Relaxed structures: TiNbMo14

One point defect at a time was put into TiNbMo14: Nb-on-Mo antisite (site 3 of 6); Mo vacancy (site 6 of 6). The perfect cell has 32 atoms. Its lattice was held, and the atoms relaxed.

A neutral Nb-on-Mo antisite (site 3 of 6) in TiNbMo14 (Cmmm), 32-atom cell, relaxed in r2SCAN:
{"group": "C2/m", "cell": {"a": 10.933, "b": 17.894, "c": 6.314, "beta": 125.28}, "sites": [["Mo", "2a", 0, 0, 0], ["Mo", "2c", 0, 0, 0.5], ["Mo", "2d", 0, 0.5, 0.5], ["Mo", "4e", 0.25, 0.25, 0], ["Mo", "4f", 0.25, 0.25, 0.5], ["Mo", "4g", 0, 0.2502, 0], ["Mo", "4h", 0, 0.2507, 0.5], ["Mo", "8j", 0.0014, 0.1257, 0.7514], ["Mo", "8j", 0.0014, 0.3743, 0.7503], ["Mo", "8j", 0.2489, 0.1274, 0.2487], ["Mo", "8j", 0.2494, 0.1275, 0.7499], ["Nb", "2b", 0, 0.5, 0], ["Nb", "4i", 0.2472, 0, 0.4958], ["Ti", "4i", 0.2457, 0, 0.998]]}

A neutral Nb-on-Mo antisite (site 3 of 6) in TiNbMo14 (Cmmm), 32-atom cell, relaxed in PBEsol:
{"group": "C2/m", "cell": {"a": 10.856, "b": 17.773, "c": 6.269, "beta": 125.27}, "sites": [["Mo", "2b", 0, 0.5, 0], ["Mo", "2c", 0, 0, 0.5], ["Mo", "2d", 0, 0.5, 0.5], ["Mo", "4e", 0.25, 0.25, 0], ["Mo", "4f", 0.25, 0.25, 0.5], ["Mo", "4g", 0, 0.2498, 0], ["Mo", "4h", 0, 0.2493, 0.5], ["Mo", "8j", 0.0012, 0.3743, 0.7512], ["Mo", "8j", 0.0012, 0.1257, 0.7502], ["Mo", "8j", 0.249, 0.3729, 0.2487], ["Mo", "8j", 0.2493, 0.3727, 0.7499], ["Nb", "2a", 0, 0, 0], ["Nb", "4i", 0.2475, 0.5, 0.4964], ["Ti", "4i", 0.2463, 0.5, 0.9983]]}

A neutral Mo vacancy (site 6 of 6) in TiNbMo14 (Cmmm), 32-atom cell, relaxed in r2SCAN:
31
Lattice="-6.3142 0 0 0 -8.9255 0 3.1571 4.4627 8.9472" pbc="T T T"
Mo -4.734 -6.676 0.011
Mo -1.579 -6.71 0.012
Mo -4.734 -2.249 0.011
Mo -1.579 -2.215 0.012
Ti 0.008 0 0.039
Nb -3.185 0 0.053
Mo -3.172 -6.686 2.235
Mo 0.02 -6.714 2.233
Mo -3.172 -2.24 2.235
Mo 0.02 -2.211 2.233
Mo -4.73 -4.463 2.279
Mo -1.575 -4.463 2.282
Mo -1.583 0 2.306
Mo -4.733 -2.197 4.441
Mo -4.733 2.197 4.441
Mo -1.577 -6.688 4.464
Mo -3.151 -4.463 4.472
Mo -0.002 -4.463 4.474
Mo -1.577 -2.238 4.464
Mo -3.168 0 4.463
Mo 0.014 0 4.455
Mo -1.578 0 6.644
Mo -1.58 -4.463 6.695
Mo 1.579 -4.463 6.654
Mo -3.159 -2.255 6.71
Mo -0.001 -2.229 6.709
Mo 1.573 0 6.66
Mo -0.001 2.229 6.709
Mo -3.159 2.255 6.71
Ti 0.006 0 8.941
Nb 3.15 0 8.939

A neutral Mo vacancy (site 6 of 6) in TiNbMo14 (Cmmm), 32-atom cell, relaxed in PBEsol:
31
Lattice="-6.2691 0 0 0 -8.8625 0 3.1346 4.4313 8.8866" pbc="T T T"
Mo -1.567 -6.662 0.014
Mo -4.7 -6.629 0.01
Mo -4.7 -2.233 0.01
Mo -1.567 -2.2 0.014
Ti 0.009 0 0.039
Nb -3.161 0 0.052
Mo 0.019 -6.667 2.218
Mo -3.15 -6.643 2.221
Mo -3.15 -2.219 2.221
Mo 0.019 -2.195 2.218
Mo -4.696 -4.431 2.258
Mo -1.564 -4.431 2.263
Mo -1.571 0 2.282
Mo -1.566 -6.643 4.431
Mo -3.13 -4.431 4.443
Mo 0 -4.431 4.446
Mo -4.7 -2.186 4.413
Mo -1.566 -2.22 4.431
Mo -3.147 0 4.43
Mo 0.015 0 4.422
Mo -4.7 2.186 4.413
Mo 1.568 -4.431 6.619
Mo -1.566 0 6.602
Mo 1.562 0 6.62
Mo -1.57 -4.431 6.651
Mo -3.136 -2.236 6.664
Mo -0.001 -2.213 6.664
Mo -3.136 2.236 6.664
Mo -0.001 2.213 6.664
Ti 0.006 0 8.881
Nb 3.129 0 8.879
